Relaxed structures: As2Te3

One point defect at a time was put into As2Te3: Te vacancy (site 1 of 3); Te vacancy (site 2 of 3). The perfect cell has 30 atoms. Its lattice was held, and the atoms relaxed.

A neutral Te vacancy (site 1 of 3) in As2Te3 (C2/m), 30-atom cell, relaxed in PBE+D3(BJ) (our DFT code):
29
Lattice="-7.0349 -6.0483 0.167 7.0349 -6.0483 -0.167 -0.8309 0 9.6987" pbc="T T T"
Te -1.748 -10.096 0.412
Te -1.713 -6.048 0.412
Te -1.748 -2 0.412
As 2.71 -8.083 1.299
As 2.71 -4.014 1.299
As -4.327 -6.048 1.471
Te 0.171 -8.087 2.748
Te 0.171 -4.01 2.748
Te -6.84 -6.048 2.956
Te 3.654 -6.048 3.168
Te -3.29 -8.085 3.409
Te -3.29 -4.011 3.409
As 1.275 -10.068 4.344
As 1.222 -6.048 4.286
As 1.275 -2.029 4.344
As -2.154 -10.055 5.363
As -2.131 -6.048 5.425
As -2.154 -2.042 5.363
Te 2.497 -8.068 6.318
Te 2.497 -4.029 6.318
Te -4.549 -6.048 6.548
Te -1.018 -8.117 6.906
Te -1.018 -3.98 6.906
As 3.489 -6.048 8.201
As -3.517 -8.067 8.405
As -3.517 -4.029 8.405
Te 0.916 -10.11 9.281
Te 0.987 -6.048 9.26
Te 0.916 -1.986 9.281

A neutral Te vacancy (site 1 of 3) in As2Te3 (C2/m), 30-atom cell, relaxed in LDA (CP2K):
29
Lattice="-7.0552 -6.0319 0.1692 7.0552 -6.0319 -0.1692 -0.8355 0 9.7276" pbc="T T T"
Te -1.772 -10.071 0.382
Te -1.747 -6.032 0.384
Te -1.772 -1.993 0.382
As 2.741 -8.059 1.319
As 2.741 -4.005 1.319
As -4.325 -6.032 1.483
Te 0.215 -8.064 2.769
Te 0.215 -4 2.769
Te -6.819 -6.032 2.979
Te 3.684 -6.032 3.18
Te -3.291 -8.061 3.419
Te -3.291 -4.003 3.419
As 1.27 -6.032 4.304
As 1.306 -10.042 4.36
As 1.306 -2.022 4.36
As -2.206 -10.002 5.358
As -2.169 -6.032 5.441
As -2.206 -2.062 5.358
Te 2.487 -8.05 6.336
Te 2.487 -4.014 6.336
Te -4.572 -6.032 6.567
Te -1.063 -8.091 6.911
Te -1.063 -3.973 6.911
As 3.455 -6.032 8.224
As -3.548 -8.047 8.418
As -3.548 -4.017 8.418
Te 0.942 -10.072 9.342
Te 0.992 -6.032 9.32
Te 0.942 -1.992 9.342

A neutral Te vacancy (site 2 of 3) in As2Te3 (C2/m), 30-atom cell, relaxed in PBE+D3(BJ) (our DFT code):
29
Lattice="-7.0349 -6.0483 0.167 7.0349 -6.0483 -0.167 -0.8309 0 9.6987" pbc="T T T"
Te -1.783 -10.133 0.324
Te -1.783 -5.996 0.324
Te -1.739 -2.016 0.427
As 2.655 -8.064 1.329
As 2.726 -4.022 1.406
As -4.309 -6.059 1.573
Te 0.12 -8.064 2.601
Te 0.149 -4.033 2.755
Te -6.886 -6.048 2.922
Te 3.633 -6.1 3.249
Te -3.258 -8.064 3.283
Te -3.402 -3.981 3.416
As 1.159 -10.067 4.233
As 1.159 -6.062 4.233
As 1.092 -2.016 4.424
As -2.099 -10.092 5.409
As -2.099 -6.037 5.409
As -1.401 -2.016 5.381
Te 2.445 -4.056 6.286
Te -4.589 -6.025 6.453
Te 6.133 -5.993 6.838
Te -0.966 -8.064 6.857
Te -0.902 -4.088 7.005
As -3.642 -8.064 8.314
As 3.464 -6.067 8.302
As -3.571 -4.014 8.469
Te 0.901 -10.05 9.299
Te 0.901 -6.079 9.299
Te 0.905 -2.016 9.346

A neutral Te vacancy (site 2 of 3) in As2Te3 (C2/m), 30-atom cell, relaxed in LDA (CP2K):
29
Lattice="-7.0552 -6.0319 0.1692 7.0552 -6.0319 -0.1692 -0.8355 0 9.7276" pbc="T T T"
Te -1.814 -10.103 0.318
Te -1.814 -5.982 0.318
Te -1.758 -2.011 0.401
As 2.67 -8.043 1.344
As 2.737 -4.015 1.413
As -4.318 -6.039 1.583
Te 0.164 -8.043 2.612
Te 0.188 -4.001 2.793
Te -6.867 -6.052 2.962
Te -3.211 -8.043 3.279
Te 3.636 -6.08 3.254
Te -3.419 -3.973 3.423
As 1.18 -10.054 4.243
As 1.18 -6.031 4.243
As 1.199 -2.011 4.478
As -2.181 -10.057 5.401
As -2.181 -6.028 5.401
As -1.279 -2.011 5.356
Te 2.417 -4.052 6.319
Te -4.638 -6.002 6.488
Te 6.106 -5.968 6.826
Te -1.055 -8.043 6.853
Te -0.949 -4.086 6.995
As -3.679 -8.043 8.334
As 3.465 -6.048 8.336
As -3.59 -4.005 8.505
Te 0.92 -10.024 9.356
Te 0.92 -6.062 9.356
Te 0.907 -2.011 9.394
